Crystal record: Na4CdZnSn2 (C2/m)

This crystal was derived from Rb4CdZnSn2 (C2/m) by replacing Rb by Na.

The geometry is from PBEsol (GPAW, 550 eV cutoff) under symmetry constraints. Values from the machine-learned potential MACE-MPA-0 follow a separate relaxation.

Computing times, on virtual CPUs of a shared Intel Xeon server
Method | k-points | One run
PBEsol (GPAW) | 7×7×7 | 3.9 min on 4 CPUs
HSE06 (VASP) | 4×4×4 | not given
MACE-MPA-0 | n/a | under 1 s on 1 CPU
One run is the wall time to compute the 8-atom cell from scratch, at fixed geometry with those k-points, plus any analysis of its bands, orbitals and charges, which differs between methods.

The density of states is a broadened average over interpolated bands, and can be 20% or more from the value at the Fermi level itself.

data_Na4CdZnSn2
_symmetry_space_group_name_H-M 'C2/m'
_symmetry_Int_Tables_number 12
_cell_length_a 7.862
_cell_length_b 9.52
_cell_length_c 5.686
_cell_angle_alpha 90
_cell_angle_beta 91.49
_cell_angle_gamma 90
loop_
_atom_site_label
_atom_site_fract_x
_atom_site_fract_y
_atom_site_fract_z
Zn1 0 0 0.5
Na1 0.3517 0.1786 0.2488
Cd1 0 0 0
Sn1 0.7088 0 0.2639

Formation energy (eV/atom): PBEsol gives −0.157, MACE-MPA-0 gives −0.172
Volume per atom (Å³): PBEsol gives 26.59, MACE-MPA-0 gives 27.96
Bulk modulus (GPa): PBEsol gives 21, MACE-MPA-0 gives 23
Density of states at E_F (states/eV per atom): PBEsol gives 0.20
Shear modulus (GPa): PBEsol gives 15, MACE-MPA-0 gives 11
Debye temperature from elasticity (K): PBEsol gives 211, MACE-MPA-0 gives 187

It has no band gap in PBEsol.

At 0 K, MACE-MPA-0 finds no imaginary vibration in a supercell of 64 atoms.